Relaxed structures: NbAs2

In NbAs2, one As atom in 24 (8-fold site) was replaced by Al, Ga or Bi. All runs used one cell of 36 atoms, in which the atoms and the lattice relaxed.

Al substituting for As (8-fold site) in NbAs2 (C2/m), 1 in 24, relaxed in r2SCAN:
36
Lattice="0.8345 5.0915 6.8555 0.8345 -5.0915 6.8555 9.3967 0 -0.0291" pbc="T T T"
Al 3.249 0 0.781
Nb 0.586 0 1.393
As 1.557 -1.671 3.212
As 6.238 0 3.214
As 1.557 1.671 3.212
As 3.979 -1.682 3.584
As 3.979 1.682 3.584
As 8.634 0 3.652
Nb 4.828 -3.362 5.447
Nb 4.828 3.362 5.447
Nb 9.524 -1.698 5.489
Nb 4.806 0 5.49
Nb 9.524 1.698 5.489
As 6.848 -1.682 6.105
As 2.14 0 6.144
As 6.848 1.682 6.105
As 2.197 -3.459 6.198
As 2.197 3.459 6.198
As 8.904 -3.387 7.531
As 4.24 -1.744 7.545
As 8.933 0 7.547
As 4.24 1.744 7.545
As 8.904 3.387 7.531
Nb 6.285 -3.37 8.19
Nb 1.559 -1.703 8.204
Nb 6.26 0 8.167
Nb 1.559 1.703 8.204
Nb 6.285 3.37 8.19
As 7.118 -1.69 10.055
As 2.411 0 10.081
As 7.118 1.69 10.055
As 4.83 0 10.449
As 9.531 -1.697 10.455
As 9.531 1.697 10.455
Nb 10.353 0 12.33
As 7.604 0 13

Al substituting for As (8-fold site) in NbAs2 (C2/m), 1 in 24, relaxed in PBEsol:
36
Lattice="0.852 5.0079 6.8019 0.852 -5.0079 6.8019 9.3637 0 -0.001" pbc="T T T"
Al 3.256 0 0.856
Nb 0.591 0 1.366
As 1.556 -1.643 3.185
As 6.226 0 3.209
As 1.556 1.643 3.185
As 3.984 -1.656 3.567
As 8.626 0 3.636
As 3.984 1.656 3.567
Nb 4.825 -3.312 5.432
Nb 4.825 3.312 5.432
Nb 9.508 -1.67 5.474
Nb 4.809 0 5.467
Nb 9.508 1.67 5.474
As 2.204 -3.393 6.115
As 6.852 -1.654 6.054
As 2.162 0 6.074
As 6.852 1.654 6.054
As 2.204 3.393 6.115
As 8.886 -3.331 7.515
As 4.237 -1.715 7.522
As 8.911 0 7.529
As 4.237 1.715 7.522
As 8.886 3.331 7.515
Nb 6.292 -3.313 8.137
Nb 1.575 -1.675 8.131
Nb 6.258 0 8.115
Nb 1.575 1.675 8.131
Nb 6.292 3.313 8.137
As 7.112 -1.661 10.002
As 2.424 0 10.005
As 7.112 1.661 10.002
As 9.529 -1.672 10.393
As 4.846 0 10.381
As 9.529 1.672 10.393
Nb 10.351 0 12.26
As 7.634 0 12.893

Ga substituting for As (8-fold site) in NbAs2 (C2/m), 1 in 24, relaxed in r2SCAN:
36
Lattice="0.8431 5.131 6.8059 0.8431 -5.131 6.8059 9.3972 0 -0.0174" pbc="T T T"
Ga 3.343 0 1.017
Nb 0.655 0 1.328
As 1.566 -1.701 3.166
As 6.268 0 3.186
As 1.566 1.701 3.166
As 3.984 -1.687 3.57
As 8.662 0 3.588
As 3.984 1.687 3.57
Nb 4.812 -3.37 5.438
Nb 9.524 -1.704 5.436
Nb 9.524 1.704 5.436
Nb 4.812 3.37 5.438
Nb 4.817 0 5.455
As 2.165 -3.437 6.089
As 6.851 -1.692 6.071
As 2.141 0 6.081
As 6.851 1.692 6.071
As 2.165 3.437 6.089
As 8.936 -3.413 7.481
As 4.255 -1.743 7.515
As 8.944 0 7.497
As 4.255 1.743 7.515
As 8.936 3.413 7.481
Nb 6.306 -3.39 8.137
Nb 1.567 -1.713 8.134
Nb 6.261 0 8.136
Nb 1.567 1.713 8.134
Nb 6.306 3.39 8.137
As 7.119 -1.713 9.999
As 2.411 0 10.003
As 7.119 1.713 9.999
As 9.527 -1.712 10.384
As 4.821 0 10.419
As 9.527 1.712 10.384
Nb 10.349 0 12.236
As 7.603 0 12.911

Ga substituting for As (8-fold site) in NbAs2 (C2/m), 1 in 24, relaxed in PBEsol:
36
Lattice="0.8561 5.0142 6.792 0.8561 -5.0142 6.792 9.3581 0 0.0054" pbc="T T T"
Ga 3.293 0 0.906
Nb 0.635 0 1.345
As 1.559 -1.652 3.18
As 6.231 0 3.208
As 1.559 1.652 3.18
As 3.984 -1.661 3.572
As 8.634 0 3.615
As 3.984 1.661 3.572
Nb 4.818 -3.315 5.437
Nb 4.818 3.315 5.437
Nb 9.5 -1.67 5.466
Nb 4.812 0 5.464
Nb 9.5 1.67 5.466
As 2.191 -3.376 6.081
As 6.85 -1.659 6.053
As 2.163 0 6.06
As 6.85 1.659 6.053
As 2.191 3.376 6.081
As 8.895 -3.338 7.51
As 4.239 -1.712 7.519
As 8.909 0 7.523
As 4.239 1.712 7.519
As 8.895 3.338 7.51
Nb 6.291 -3.322 8.13
Nb 1.578 -1.676 8.117
Nb 6.258 0 8.114
Nb 1.578 1.676 8.117
Nb 6.291 3.322 8.13
As 7.107 -1.668 9.996
As 2.427 0 9.989
As 7.107 1.668 9.996
As 9.524 -1.674 10.381
As 4.844 0 10.38
As 9.524 1.674 10.381
Nb 10.347 0 12.246
As 7.641 0 12.872

Bi substituting for As (8-fold site) in NbAs2 (C2/m), 1 in 24, relaxed in r2SCAN:
36
Lattice="0.8344 5.1579 6.8328 0.8344 -5.1579 6.8328 9.4409 0 -0.035" pbc="T T T"
Bi 3.333 0 0.841
Nb 0.587 0 1.376
As 1.534 -1.729 3.223
As 6.276 0 3.192
As 1.534 1.729 3.223
As 3.985 -1.731 3.591
As 8.669 0 3.618
As 3.985 1.731 3.591
Nb 4.855 -3.406 5.436
Nb 4.855 3.406 5.436
Nb 9.546 -1.714 5.463
Nb 4.828 0 5.457
Nb 9.546 1.714 5.463
As 2.123 -3.441 6.115
As 6.862 -1.704 6.077
As 2.133 0 6.107
As 6.862 1.704 6.077
As 2.123 3.441 6.115
As 8.962 -3.42 7.505
As 4.27 -1.712 7.518
As 8.986 0 7.522
As 4.27 1.712 7.518
As 8.962 3.42 7.505
Nb 6.29 0 8.141
Nb 6.333 -3.374 8.168
Nb 1.565 -1.714 8.167
Nb 1.565 1.714 8.167
Nb 6.333 3.374 8.168
As 7.154 -1.695 10.026
As 2.422 0 10.045
As 7.154 1.695 10.026
As 9.568 -1.713 10.411
As 4.847 0 10.423
As 9.568 1.713 10.411
Nb 10.394 0 12.283
As 7.693 0 12.946

Bi substituting for As (8-fold site) in NbAs2 (C2/m), 1 in 24, relaxed in PBEsol:
36
Lattice="0.8463 5.0744 6.7815 0.8463 -5.0744 6.7815 9.3987 0 -0.0131" pbc="T T T"
Bi 3.312 0 0.867
Nb 0.588 0 1.359
As 1.527 -1.699 3.202
As 6.247 0 3.183
As 1.527 1.699 3.202
As 3.982 -1.706 3.57
As 8.644 0 3.607
As 3.982 1.706 3.57
Nb 4.847 -3.352 5.413
Nb 9.516 -1.685 5.447
Nb 4.818 0 5.43
Nb 9.516 1.685 5.447
Nb 4.847 3.352 5.413
As 2.139 -3.386 6.049
As 6.858 -1.675 6.024
As 2.149 0 6.041
As 6.858 1.675 6.024
As 2.139 3.386 6.049
As 8.928 -3.363 7.486
As 4.255 -1.683 7.49
As 8.952 0 7.506
As 4.255 1.683 7.49
As 8.928 3.363 7.486
Nb 6.322 -3.318 8.114
Nb 1.577 -1.686 8.1
Nb 6.281 0 8.087
Nb 1.577 1.686 8.1
Nb 6.322 3.318 8.114
As 7.138 -1.666 9.97
As 2.427 0 9.974
As 7.138 1.666 9.97
As 9.556 -1.685 10.349
As 9.556 1.685 10.349
As 4.857 0 10.354
Nb 10.377 0 12.216
As 7.702 0 12.846
